Relaxed structures: CaO

A uniaxial stress strained CaO along [001]. Positive strain is tensile. The atoms and the rest of the lattice relaxed, so that the only stress is the imposed one.

CaO (Fm-3m), relaxed in PBE (CP2K):
{"group": "Fm-3m", "cell": {"a": 4.854}, "sites": [["Ca", "4a", 0, 0, 0], ["O", "4b", 0, 0, 0.5]]}

CaO (Fm-3m), -1.5% uniaxial strain along [001], relaxed in PBEsol (Quantum ESPRESSO):
{"group": "I4/mmm", "cell": {"a": 3.382, "c": 4.697}, "sites": [["Ca", "2a", 0, 0, 0], ["O", "2b", 0, 0, 0.5]]}

CaO (Fm-3m), -1.5% uniaxial strain along [001], relaxed in PBE (CP2K):
{"group": "I4/mmm", "cell": {"a": 3.444, "c": 4.781}, "sites": [["Ca", "2a", 0, 0, 0], ["O", "2b", 0, 0, 0.5]]}

CaO (Fm-3m), +1.5% uniaxial strain along [001], relaxed in PBEsol (Quantum ESPRESSO):
{"group": "I4/mmm", "cell": {"a": 3.362, "c": 4.84}, "sites": [["Ca", "2a", 0, 0, 0], ["O", "2b", 0, 0, 0.5]]}

CaO (Fm-3m), +1.5% uniaxial strain along [001], relaxed in PBE (CP2K):
{"group": "I4/mmm", "cell": {"a": 3.421, "c": 4.927}, "sites": [["Ca", "2a", 0, 0, 0], ["O", "2b", 0, 0, 0.5]]}

CaO (Fm-3m), +3% uniaxial strain along [001], relaxed in PBEsol (Quantum ESPRESSO):
{"group": "I4/mmm", "cell": {"a": 3.352, "c": 4.911}, "sites": [["Ca", "2a", 0, 0, 0], ["O", "2b", 0, 0, 0.5]]}

CaO (Fm-3m), +3% uniaxial strain along [001], relaxed in PBE (CP2K):
{"group": "I4/mmm", "cell": {"a": 3.411, "c": 5.0}, "sites": [["Ca", "2a", 0, 0, 0], ["O", "2b", 0, 0, 0.5]]}

CaO (Fm-3m), +3% uniaxial strain along [001], other dimensions held, relaxed in PBEsol (Quantum ESPRESSO):
{"group": "I4/mmm", "cell": {"a": 3.372, "c": 4.911}, "sites": [["Ca", "2a", 0, 0, 0], ["O", "2b", 0, 0, 0.5]]}

CaO (Fm-3m), +3% uniaxial strain along [001], other dimensions held, relaxed in PBE (CP2K):
{"group": "I4/mmm", "cell": {"a": 3.432, "c": 5.0}, "sites": [["Ca", "2a", 0, 0, 0], ["O", "2b", 0, 0, 0.5]]}
